Relaxed structures: Ti5Sn3

In Ti5Sn3, one Ti atom in 20 (15-fold site) was replaced by Sc, Mn or Ta. All runs used one cell of 32 atoms, in which the atoms and the lattice relaxed.

Ti5Sn3 (P63/mcm), relaxed in PBEsol:
{"group": "P6_3/mcm", "cell": {"a": 7.978, "c": 5.376}, "sites": [["Sn", "6g", 0, 0.3916, 0.75], ["Ti", "4d", "1/3", "2/3", 0], ["Ti", "6g", 0, 0.2432, 0.25]]}

Ti5Sn3 (P63/mcm), relaxed in HSE03:
{"group": "P6_3/mcm", "cell": {"a": 8.012, "c": 5.403}, "sites": [["Sn", "6g", 0, 0.392, 0.75], ["Ti", "4d", "1/3", "2/3", 0], ["Ti", "6g", 0, 0.2422, 0.25]]}

Sc substituting for Ti (15-fold site) in Ti5Sn3 (P63/mcm), 1 in 20, relaxed in PBEsol:
{"group": "Amm2", "cell": {"a": 10.794, "b": 13.95, "c": 7.943}, "sites": [["Sc", "2b", 0.5, 0, 0.2273], ["Sn", "2a", 0, 0, 0.6082], ["Sn", "2b", 0.5, 0, 0.6078], ["Sn", "4c", 0.2476, 0, 0.3935], ["Sn", "4d", 0, 0.1959, 0.1961], ["Sn", "4e", 0.5, 0.1983, 0.1941], ["Sn", "8f", 0.2497, 0.1954, 0.8054], ["Ti", "2a", 0, 0, 0.2394], ["Ti", "4c", 0.2505, 0, 0.7631], ["Ti", "4d", 0, 0.1224, 0.8773], ["Ti", "4e", 0.5, 0.1237, 0.8738], ["Ti", "8f", 0.1246, 0.1664, 0.5007], ["Ti", "8f", 0.247, 0.1232, 0.1245], ["Ti", "8f", 0.3742, 0.1658, 0.4998]]}

Sc substituting for Ti (15-fold site) in Ti5Sn3 (P63/mcm), 1 in 20, relaxed in r2SCAN:
{"group": "Amm2", "cell": {"a": 10.896, "b": 14.059, "c": 8.005}, "sites": [["Sc", "2b", 0.5, 0, 0.2277], ["Sn", "2a", 0, 0, 0.6084], ["Sn", "2b", 0.5, 0, 0.608], ["Sn", "4c", 0.2475, 0, 0.3932], ["Sn", "4d", 0, 0.1959, 0.1961], ["Sn", "4e", 0.5, 0.198, 0.1939], ["Sn", "8f", 0.2497, 0.1953, 0.8054], ["Ti", "2a", 0, 0, 0.2404], ["Ti", "4c", 0.2506, 0, 0.7629], ["Ti", "4d", 0, 0.1223, 0.8775], ["Ti", "4e", 0.5, 0.124, 0.8732], ["Ti", "8f", 0.1246, 0.1664, 0.5006], ["Ti", "8f", 0.2467, 0.1232, 0.1245], ["Ti", "8f", 0.3743, 0.1659, 0.4999]]}

Sc substituting for Ti (15-fold site) in Ti5Sn3 (P63/mcm), 1 in 20, relaxed in HSE06:
{"group": "Amm2", "cell": {"a": 10.836, "b": 13.995, "c": 7.972}, "sites": [["Sc", "2b", 0.5, 0, 0.2259], ["Sn", "2a", 0, 0, 0.6076], ["Sn", "2b", 0.5, 0, 0.6074], ["Sn", "4c", 0.2477, 0, 0.3936], ["Sn", "4d", 0, 0.1962, 0.1964], ["Sn", "4e", 0.5, 0.1981, 0.1944], ["Sn", "8f", 0.2496, 0.1956, 0.8051], ["Ti", "2a", 0, 0, 0.239], ["Ti", "4c", 0.2502, 0, 0.7645], ["Ti", "4d", 0, 0.1211, 0.8784], ["Ti", "4e", 0.5, 0.1233, 0.8738], ["Ti", "8f", 0.1248, 0.1664, 0.5005], ["Ti", "8f", 0.2462, 0.1223, 0.1236], ["Ti", "8f", 0.3743, 0.166, 0.5002]]}

Sc substituting for Ti (15-fold site) in Ti5Sn3 (P63/mcm), 1 in 20, relaxed in HSE03:
{"group": "Amm2", "cell": {"a": 10.845, "b": 14.011, "c": 7.983}, "sites": [["Sc", "2b", 0.5, 0, 0.226], ["Sn", "2a", 0, 0, 0.6077], ["Sn", "2b", 0.5, 0, 0.6075], ["Sn", "4c", 0.2477, 0, 0.3936], ["Sn", "4d", 0, 0.1962, 0.1964], ["Sn", "4e", 0.5, 0.1981, 0.1943], ["Sn", "8f", 0.2496, 0.1956, 0.8051], ["Ti", "2a", 0, 0, 0.2388], ["Ti", "4c", 0.2503, 0, 0.7646], ["Ti", "4d", 0, 0.121, 0.8786], ["Ti", "4e", 0.5, 0.1233, 0.8739], ["Ti", "8f", 0.1247, 0.1664, 0.5006], ["Ti", "8f", 0.2463, 0.1222, 0.1235], ["Ti", "8f", 0.3743, 0.166, 0.5002]]}

Mn substituting for Ti (15-fold site) in Ti5Sn3 (P63/mcm), 1 in 20, spin-polarized, relaxed in PBEsol:
{"group": "Amm2", "cell": {"a": 10.752, "b": 13.701, "c": 8.021}, "sites": [["Mn", "2b", 0.5, 0, 0.2509], ["Sn", "2a", 0, 0, 0.6073], ["Sn", "2b", 0.5, 0, 0.6097], ["Sn", "4c", 0.2514, 0, 0.3906], ["Sn", "4d", 0, 0.1964, 0.1966], ["Sn", "4e", 0.5, 0.1929, 0.1979], ["Sn", "8f", 0.25, 0.1962, 0.8032], ["Ti", "2a", 0, 0, 0.2453], ["Ti", "4c", 0.2498, 0, 0.7521], ["Ti", "4d", 0, 0.1198, 0.8807], ["Ti", "4e", 0.5, 0.1203, 0.8798], ["Ti", "8f", 0.1256, 0.1672, 0.4997], ["Ti", "8f", 0.2478, 0.1197, 0.1179], ["Ti", "8f", 0.3753, 0.1681, 0.502]]}

Mn substituting for Ti (15-fold site) in Ti5Sn3 (P63/mcm), 1 in 20, spin-polarized, relaxed in r2SCAN:
{"group": "Amm2", "cell": {"a": 10.87, "b": 13.869, "c": 8.061}, "sites": [["Mn", "2a", 0, 0, 0.2348], ["Sn", "2a", 0, 0, 0.6084], ["Sn", "2b", 0.5, 0, 0.6073], ["Sn", "4c", 0.2501, 0, 0.3914], ["Sn", "4d", 0, 0.1948, 0.1978], ["Sn", "4e", 0.5, 0.1963, 0.1969], ["Sn", "8f", 0.2502, 0.1957, 0.8043], ["Ti", "2b", 0.5, 0, 0.2437], ["Ti", "4c", 0.2499, 0, 0.7541], ["Ti", "4d", 0, 0.1206, 0.8789], ["Ti", "4e", 0.5, 0.1201, 0.8805], ["Ti", "8f", 0.1252, 0.1676, 0.502], ["Ti", "8f", 0.2531, 0.1205, 0.1201], ["Ti", "8f", 0.3747, 0.167, 0.5001]]}

Mn substituting for Ti (15-fold site) in Ti5Sn3 (P63/mcm), 1 in 20, spin-polarized, relaxed in HSE06:
{"group": "Amm2", "cell": {"a": 10.833, "b": 13.872, "c": 8.016}, "sites": [["Mn", "2b", 0.5, 0, 0.2214], ["Sn", "2a", 0, 0, 0.607], ["Sn", "2b", 0.5, 0, 0.6067], ["Sn", "4c", 0.2492, 0, 0.3941], ["Sn", "4d", 0, 0.1969, 0.1978], ["Sn", "4e", 0.5, 0.196, 0.1979], ["Sn", "8f", 0.2498, 0.1962, 0.8038], ["Ti", "2a", 0, 0, 0.2414], ["Ti", "4c", 0.2505, 0, 0.7606], ["Ti", "4d", 0, 0.1193, 0.8822], ["Ti", "4e", 0.5, 0.1208, 0.8783], ["Ti", "8f", 0.1251, 0.1671, 0.5002], ["Ti", "8f", 0.2444, 0.1195, 0.1195], ["Ti", "8f", 0.3751, 0.1676, 0.502]]}

Mn substituting for Ti (15-fold site) in Ti5Sn3 (P63/mcm), 1 in 20, spin-polarized, relaxed in HSE03:
{"group": "Amm2", "cell": {"a": 10.836, "b": 13.876, "c": 8.026}, "sites": [["Mn", "2a", 0, 0, 0.2225], ["Sn", "2a", 0, 0, 0.6073], ["Sn", "2b", 0.5, 0, 0.6071], ["Sn", "4c", 0.2507, 0, 0.3934], ["Sn", "4d", 0, 0.196, 0.198], ["Sn", "4e", 0.5, 0.1968, 0.1977], ["Sn", "8f", 0.2503, 0.196, 0.8041], ["Ti", "2b", 0.5, 0, 0.2411], ["Ti", "4c", 0.2496, 0, 0.7591], ["Ti", "4d", 0, 0.1206, 0.8786], ["Ti", "4e", 0.5, 0.1193, 0.882], ["Ti", "8f", 0.1251, 0.1675, 0.5021], ["Ti", "8f", 0.255, 0.1196, 0.1196], ["Ti", "8f", 0.3749, 0.167, 0.5004]]}

Ta substituting for Ti (15-fold site) in Ti5Sn3 (P63/mcm), 1 in 20, relaxed in PBEsol:
{"group": "Amm2", "cell": {"a": 10.728, "b": 13.842, "c": 7.97}, "sites": [["Sn", "2a", 0, 0, 0.6077], ["Sn", "2b", 0.5, 0, 0.609], ["Sn", "4c", 0.2485, 0, 0.3918], ["Sn", "4d", 0, 0.1955, 0.1949], ["Sn", "4e", 0.5, 0.2007, 0.1974], ["Sn", "8f", 0.2503, 0.1953, 0.8045], ["Ta", "2b", 0.5, 0, 0.2353], ["Ti", "2a", 0, 0, 0.2411], ["Ti", "4c", 0.2492, 0, 0.7557], ["Ti", "4d", 0, 0.1216, 0.8773], ["Ti", "4e", 0.5, 0.118, 0.8856], ["Ti", "8f", 0.1251, 0.1668, 0.4997], ["Ti", "8f", 0.2535, 0.122, 0.1229], ["Ti", "8f", 0.3745, 0.1656, 0.4982]]}

Ta substituting for Ti (15-fold site) in Ti5Sn3 (P63/mcm), 1 in 20, relaxed in r2SCAN:
{"group": "Amm2", "cell": {"a": 10.829, "b": 13.931, "c": 8.037}, "sites": [["Sn", "2a", 0, 0, 0.6082], ["Sn", "2b", 0.5, 0, 0.6094], ["Sn", "4c", 0.2487, 0, 0.3916], ["Sn", "4d", 0, 0.1953, 0.1949], ["Sn", "4e", 0.5, 0.2004, 0.1973], ["Sn", "8f", 0.2503, 0.1954, 0.8044], ["Ta", "2b", 0.5, 0, 0.238], ["Ti", "2a", 0, 0, 0.2426], ["Ti", "4c", 0.249, 0, 0.7549], ["Ti", "4d", 0, 0.1219, 0.8772], ["Ti", "4e", 0.5, 0.1182, 0.8853], ["Ti", "8f", 0.1251, 0.1669, 0.4997], ["Ti", "8f", 0.2535, 0.1218, 0.1225], ["Ti", "8f", 0.3746, 0.1657, 0.4982]]}

Ta substituting for Ti (15-fold site) in Ti5Sn3 (P63/mcm), 1 in 20, relaxed in HSE06:
{"group": "Amm2", "cell": {"a": 10.782, "b": 13.881, "c": 7.996}, "sites": [["Sn", "2a", 0, 0, 0.6077], ["Sn", "2b", 0.5, 0, 0.6091], ["Sn", "4c", 0.2488, 0, 0.3927], ["Sn", "4d", 0, 0.1957, 0.1954], ["Sn", "4e", 0.5, 0.1999, 0.1966], ["Sn", "8f", 0.2502, 0.1958, 0.8041], ["Ta", "2b", 0.5, 0, 0.2386], ["Ti", "2a", 0, 0, 0.2414], ["Ti", "4c", 0.2488, 0, 0.7569], ["Ti", "4d", 0, 0.1217, 0.8777], ["Ti", "4e", 0.5, 0.1197, 0.883], ["Ti", "8f", 0.1251, 0.1668, 0.4999], ["Ti", "8f", 0.2525, 0.1215, 0.1222], ["Ti", "8f", 0.3748, 0.1658, 0.4985]]}

Ta substituting for Ti (15-fold site) in Ti5Sn3 (P63/mcm), 1 in 20, relaxed in HSE03:
{"group": "Amm2", "cell": {"a": 10.79, "b": 13.897, "c": 8.005}, "sites": [["Sn", "2a", 0, 0, 0.6078], ["Sn", "2b", 0.5, 0, 0.609], ["Sn", "4c", 0.2488, 0, 0.3927], ["Sn", "4d", 0, 0.1956, 0.1953], ["Sn", "4e", 0.5, 0.2, 0.1968], ["Sn", "8f", 0.2502, 0.1958, 0.8041], ["Ta", "2b", 0.5, 0, 0.2375], ["Ti", "2a", 0, 0, 0.2412], ["Ti", "4c", 0.2489, 0, 0.7574], ["Ti", "4d", 0, 0.1216, 0.8778], ["Ti", "4e", 0.5, 0.1193, 0.8835], ["Ti", "8f", 0.1251, 0.1668, 0.4998], ["Ti", "8f", 0.2527, 0.1212, 0.1219], ["Ti", "8f", 0.3748, 0.1658, 0.4985]]}
